Orthorhombic LaSc3 from first principles

The starting structure is a calculated one from the Alexandria database (agm003164868).

Method
PBEsol: plane-wave DFT, gave the structure
HSE06: hybrid DFT, relaxed for itself

Computing times, on virtual CPUs of a shared AMD EPYC server
Method | k-points | One run
PBEsol | 7×7×11 | 22 s on 1 CPU
r2SCAN | 7×7×11 | 23 s on 1 CPU
HSE06 | 6×6×9 | 41 s on 4 CPUs
One run is the wall time to compute the 4-atom cell from scratch, at fixed geometry with those k-points, plus any analysis of its bands, orbitals and charges, which differs between methods.

The plasma energy is the unscreened one, from the bands' slopes on the Fermi surface, which was sampled on a fine grid of its own, and not on the k-mesh. It is not the plasmon's energy, which is shifted by transitions between bands. Among metals that have been measured, Drude fits to optical data mostly come within 10% of such values for simple and noble metals. They are up to about 40% lower for transition metals and their compounds, and lower still for strongly correlated ones. The mean over directions is a root mean square. The product ρλ of resistivity and mean free path follows from the Fermi surface alone, which was sampled on a fine grid of its own, and not on the k-mesh. It assumes one mean free path λ for all electrons, and gives neither ρ nor λ by itself. The smaller it is, the less resistivity a thin film's or wire's surfaces add. As a guide to real films it is rough: among metals that have been measured, fits to resistivity against thickness match it for some, and are larger for most, at times tenfold. The mean over directions is a harmonic one. HSE06 tends to make a metal's bands too wide and its moments too large, so a GGA is often nearer to measurement.

Structure
data_LaSc3
_symmetry_space_group_name_H-M 'Cmmm'
_symmetry_Int_Tables_number 65
_cell_length_a 6.656
_cell_length_b 9.111
_cell_length_c 3.375
_cell_angle_alpha 90
_cell_angle_beta 90
_cell_angle_gamma 90
loop_
_atom_site_label
_atom_site_fract_x
_atom_site_fract_y
_atom_site_fract_z
Sc1 0 0.5 0
Sc2 0.25 0.25 0.5
La1 0 0 0

Properties
Property | Method and value
Formation energy (eV/atom) | PBEsol gives 0.056, HSE06 gives 0.100
Volume per atom (Å³) | PBEsol gives 25.58, HSE06 gives 27.90
Drude plasma energy (mean over directions), in eV | PBEsol gives 3.19
Resistivity times mean free path, ρλ (mean over directions), in 10⁻¹⁶ Ω m² | PBEsol gives 13.39

It has no band gap in PBEsol, and the states at the Fermi level are mainly Sc d. It has none in HSE06 either.

Stability
At 0 K, PBEsol finds no imaginary vibration in a supercell of 64 atoms. In PBEsol it is unstable against its elements.